Computed properties of Ag3AuHg4Te4I4 (Pm)

Ag3AuHg4Te4I4 was built from AgHgTeI (Pmma; itself made from AgHgSI by substitution) by replacing 25% of the Ag by Au in an ordered pattern.

The geometry is from PBEsol (Quantum ESPRESSO, 50 Ry cutoff) under symmetry constraints. Single-point runs followed with the hybrid r2SCAN0 (VASP). Values from the machine-learned potential PET-OMAD-S follow a separate relaxation.

Computing times, on virtual CPUs of a shared server
Method | k-points | One run
PBEsol (Quantum ESPRESSO) | 2×5×3 | 6.8 min on 8 CPUs
r2SCAN (VASP) | 2×5×3 | not given
r2SCAN0 (VASP) | 1×3×2 | not given
PET-OMAD-S | n/a | under 1 s on 1 CPU
One run is the wall time to compute the 16-atom cell from scratch, at fixed geometry with those k-points, plus any analysis of its bands, orbitals and charges, which differs between methods.

An atom moved by 1.0 Å as the cell relaxed, so its bonds may not be those that it was built with. Spin-orbit coupling is left out of the properties listed below, though the crystal holds Hg, I and Te. The formation energy's elemental references include the I2 molecule.

Monoclinic, Pm (No. 6), with a = 10.055 Å, b = 4.893 Å, c = 10.681 Å, β = 90.8°
Au 1a (0.4071, 0, 0.1672)
Ag 1a (0.9272, 0, 0.8510), 1a (0.6478, 0, 0.7523), 1a (0.1378, 0, 0.2514)
Te 1b (0.4830, 1/2, 0.2388), 1b (0.5189, 1/2, 0.7408), 1b (0.0130, 1/2, 0.2583), 1b (0.9878, 1/2, 0.7566)
I 1a (0.7529, 0, 0.5079), 1a (0.2087, 0, 0.9837), 1a (0.2596, 0, 0.4918), 1a (0.7180, 0, 0.0153)
Hg 1b (0.7505, 1/2, 0.2084), 1b (0.9629, 1/2, 0.5052), 1b (0.2554, 1/2, 0.7793), 1b (0.4694, 1/2, 0.4921)

Band gap (eV): PBEsol gives 0.83, r2SCAN0 gives 2.55
Formation energy (eV/atom): PBEsol gives −0.205, PET-OMAD-S gives −0.189
Volume per atom (Å³): PBEsol gives 32.84, PET-OMAD-S gives 33.24
Bulk modulus (GPa): PET-OMAD-S gives 18

In PBEsol the gap is direct.

At 0 K, PET-OMAD-S finds no imaginary vibration in a supercell of 32 atoms.